Relaxed structures: BaWO4

The amount of Ge in BaWO4 was varied, by putting it in place of one W atom in cells of 48 and 24 atoms. In each cell the atoms and the lattice relaxed.

Ge substituting for W in BaWO4 (I41/a), 12.5% Ge, spin-polarized, relaxed in r2SCAN:
{"group": "I-4", "cell": {"a": 7.969, "c": 25.404}, "sites": [["Ba", "4e", 0, 0, 0.2513], ["Ba", "4f", 0, 0.5, 0.5003], ["Ba", "8g", 0.2468, 0.2492, 0.1255], ["Ge", "2c", 0, 0.5, 0.25], ["O", "8g", 0.0526, 0.8223, 0.9606], ["O", "8g", 0.0536, 0.8224, 0.4607], ["O", "8g", 0.0538, 0.32, 0.2138], ["O", "8g", 0.0542, 0.323, 0.7106], ["O", "8g", 0.0693, 0.1956, 0.3372], ["O", "8g", 0.0711, 0.6955, 0.5859], ["O", "8g", 0.0728, 0.6971, 0.0851], ["O", "8g", 0.0762, 0.1954, 0.8352], ["W", "2a", 0, 0, 0], ["W", "2b", 0, 0, 0.5], ["W", "2d", 0, 0.5, 0.75], ["W", "8g", 0.2487, 0.2494, 0.3754]]}

Ge substituting for W in BaWO4 (I41/a), 12.5% Ge, spin-polarized, relaxed in PBEsol:
{"group": "I-4", "cell": {"a": 7.913, "c": 25.15}, "sites": [["Ba", "4e", 0, 0, 0.2509], ["Ba", "4f", 0, 0.5, 0.5003], ["Ba", "8g", 0.2463, 0.2502, 0.1257], ["Ge", "2c", 0, 0.5, 0.25], ["O", "8g", 0.0501, 0.3177, 0.2125], ["O", "8g", 0.0515, 0.8202, 0.9602], ["O", "8g", 0.0519, 0.8201, 0.4603], ["O", "8g", 0.0531, 0.3208, 0.7101], ["O", "8g", 0.0676, 0.1954, 0.3368], ["O", "8g", 0.0686, 0.6968, 0.5854], ["O", "8g", 0.071, 0.6982, 0.0848], ["O", "8g", 0.0733, 0.1979, 0.8348], ["W", "2a", 0, 0, 0], ["W", "2b", 0, 0, 0.5], ["W", "2d", 0, 0.5, 0.75], ["W", "8g", 0.2488, 0.7511, 0.6246]]}

Ge substituting for W in BaWO4 (I41/a), 25% Ge, spin-polarized, relaxed in r2SCAN:
24
Lattice="2.8419 2.8051 -6.3502 -2.8419 -2.8051 -6.3502 -5.6553 5.5815 0" pbc="T T T"
O -4.128 4.907 -10.545
O -1.482 0.606 -10.389
Ba 0.007 2.798 -9.495
Ge -2.835 -0.007 -9.397
O -2.013 -1.269 -8.549
O -3.657 1.255 -8.549
O -2.128 4.287 -8.538
O -3.513 6.891 -8.538
O -4.949 4.281 -7.361
O -0.704 1.343 -7.345
Ba -2.8 -2.764 -6.389
W 0.015 0.023 -6.385
Ba -2.87 2.75 -6.389
W -0.001 5.572 -6.385
O -1.32 4.871 -5.424
O -4.321 6.306 -5.424
O -1.278 -0.615 -5.327
O -4.392 0.601 -5.327
O -4.355 3.465 -4.195
O -1.345 2.185 -4.039
W -5.662 2.784 -3.191
Ba -2.821 5.589 -3.22
O -2.124 1.448 -0.995
O -3.534 4.092 -1.01

Ge substituting for W in BaWO4 (I41/a), 25% Ge, spin-polarized, relaxed in PBEsol:
24
Lattice="2.8 2.7875 -6.2809 -2.8 -2.7875 -6.2809 -5.6005 5.5754 0" pbc="T T T"
O -4.096 4.875 -10.428
O -1.448 0.658 -10.326
Ge -2.8 0 -9.388
Ba 0 2.788 -9.397
W -2.8 5.575 -9.418
O -2.004 -1.263 -8.452
O -3.596 1.263 -8.452
O -2.092 4.276 -8.416
O -3.509 6.874 -8.416
O -0.722 1.338 -7.258
O -4.897 4.276 -7.303
Ba -2.781 -2.753 -6.288
W 0.007 0.014 -6.308
Ba -2.82 2.753 -6.288
O -1.273 -0.663 -5.257
O -4.327 0.663 -5.257
O -1.332 4.864 -5.346
O -4.269 6.287 -5.346
O -4.304 3.488 -4.147
O -1.352 2.13 -4.045
Ba -2.8 5.575 -3.18
O -2.078 1.449 -0.977
O -3.504 4.087 -1.022
W -2.808 2.774 -0.027
